Relaxed structures: GeBiSbTe4

A uniaxial stress strained GeBiSbTe4 along [1-100]. Positive strain is tensile. The atoms and the rest of the lattice relaxed, so that the only stress is the imposed one.

GeBiSbTe4 (R3m), relaxed in rev-vdW-DF2 (VASP):
{"group": "R3m", "cell": {"a": 4.321, "c": 41.346}, "sites": [["Bi", "3a", 0, 0, 0.0027], ["Ge", "3a", 0, 0, 0.4311], ["Sb", "3a", 0, 0, 0.5709], ["Te", "3a", 0, 0, 0.1318], ["Te", "3a", 0, 0, 0.2868], ["Te", "3a", 0, 0, 0.7135], ["Te", "3a", 0, 0, 0.8632]]}

GeBiSbTe4 (R3m), -1.2% uniaxial strain along [1-100], relaxed in rev-vdW-DF2 (VASP):
{"group": "Cm", "cell": {"a": 7.394, "b": 4.336, "c": 14.082, "beta": 100.53}, "sites": [["Bi", "2a", 0.4976, 0.5, 0.9918], ["Ge", "2a", 0.0689, 0.5, 0.7069], ["Sb", "2a", 0.4291, 0, 0.2871], ["Te", "2a", 0.137, 0, 0.4102], ["Te", "2a", 0.2132, 0.5, 0.1397], ["Te", "2a", 0.2865, 0, 0.8594], ["Te", "2a", 0.3677, 0.5, 0.6048]]}

GeBiSbTe4 (R3m), +1.2% uniaxial strain along [1-100], relaxed in rev-vdW-DF2 (VASP):
{"group": "Cm", "cell": {"a": 7.574, "b": 4.31, "c": 13.926, "beta": 100.05}, "sites": [["Bi", "2a", 0.4969, 0.5, 0.9919], ["Ge", "2a", 0.0689, 0.5, 0.7063], ["Sb", "2a", 0.429, 0, 0.2877], ["Te", "2a", 0.1366, 0, 0.4107], ["Te", "2a", 0.2133, 0.5, 0.1397], ["Te", "2a", 0.2865, 0, 0.8595], ["Te", "2a", 0.3688, 0.5, 0.6043]]}

GeBiSbTe4 (R3m), +2.4% uniaxial strain along [1-100], relaxed in rev-vdW-DF2 (VASP):
{"group": "Cm", "cell": {"a": 7.664, "b": 4.296, "c": 13.854, "beta": 99.78}, "sites": [["Bi", "2a", 0.4962, 0.5, 0.992], ["Ge", "2a", 0.0688, 0.5, 0.706], ["Sb", "2a", 0.4291, 0, 0.2879], ["Te", "2a", 0.1364, 0, 0.4108], ["Te", "2a", 0.2135, 0.5, 0.1398], ["Te", "2a", 0.2866, 0, 0.8595], ["Te", "2a", 0.3695, 0.5, 0.604]]}

GeBiSbTe4 (R3m), +2.4% uniaxial strain along [1-100], other dimensions held, relaxed in rev-vdW-DF2 (VASP):
{"group": "Cm", "cell": {"a": 7.663, "b": 4.321, "c": 14.018, "beta": 100.5}, "sites": [["Bi", "2a", 0.4961, 0.5, 0.9925], ["Ge", "2a", 0.0682, 0.5, 0.7062], ["Sb", "2a", 0.4317, 0, 0.2865], ["Te", "2a", 0.1401, 0, 0.4083], ["Te", "2a", 0.2135, 0.5, 0.1395], ["Te", "2a", 0.2836, 0, 0.8616], ["Te", "2a", 0.3667, 0.5, 0.6053]]}
